Crystal record: Zr2CuZn (P4/mmm)

This crystal was derived from Zr2AuZn (P4/mmm) by replacing Au by Cu.

How was it computed?
We optimised the atoms and lattice with plane-wave r2SCAN in our DFT code, keeping the symmetry. For comparison we relaxed it with the hybrid HSE06 (our DFT code), PBEsol (our DFT code) and the machine-learned potential SevenNet-0.

Computing times, on virtual CPUs of a shared AMD EPYC server
Method | k-points | One run
r2SCAN (our DFT code) | 12×12×5 | 29 s on 1 CPU
PBEsol (our DFT code) | 12×12×5 | 28 s on 1 CPU
TPSS (VASP) | 12×12×5 | not given
mBEEF (VASP) | 12×12×5 | not given
HSE06 (our DFT code) | 10×10×4 | 47 s on 2 CPUs
HSE12s (our DFT code) | 10×10×4 | 52 s on 2 CPUs
SevenNet-0 | n/a | under 1 s on 1 CPU
One run is the wall time to compute the 4-atom cell from scratch, at fixed geometry with those k-points, plus any analysis of its bands, orbitals and charges, which differs between methods.

The Fermi velocity is from interpolated bands, which at times puts it 10 to 20% too low. HSE06 tends to make a metal's bands too wide and its moments too large, so a GGA is often nearer to measurement. The density of states is a broadened average over interpolated bands, and can be 20% or more from the value at the Fermi level itself.

Where are the atoms?
data_Zr2CuZn
_symmetry_space_group_name_H-M 'P4/mmm'
_symmetry_Int_Tables_number 123
_cell_length_a 3.25
_cell_length_b 3.25
_cell_length_c 6.736
_cell_angle_alpha 90
_cell_angle_beta 90
_cell_angle_gamma 90
loop_
_atom_site_label
_atom_site_fract_x
_atom_site_fract_y
_atom_site_fract_z
Zn1 0.5 0.5 0.5
Zr1 0 0 0.2449
Cu1 0.5 0.5 0

What does the calculation predict?
Property | r2SCAN | HSE06 | PBEsol | SevenNet-0
Formation energy (eV/atom) | −0.202 | −0.167 | −0.200 | −0.173
Volume per atom (Å³) | 17.79 | 17.98 | 17.29 | 18.07
Bulk modulus (GPa) | n/a | 113 | 123 | 114
Density of states at E_F (states/eV per atom) | 0.97 | 0.86 | 0.94 | n/a
Shear modulus (GPa) | n/a | n/a | 30 | 19
Debye temperature from elasticity (K) | n/a | n/a | 261 | 208
Highest phonon at Γ (cm⁻¹) | 187 | 181 | 189 | 161
Mean Fermi velocity (10⁵ m/s) | 2.5 | 2.9 | 2.6 | n/a

It has no band gap in r2SCAN, and the states at the Fermi level are mainly Zr d. It has none in HSE06 or HSE12s either.

What is known of its stability?
At 0 K, r2SCAN finds no imaginary vibration at the zone centre.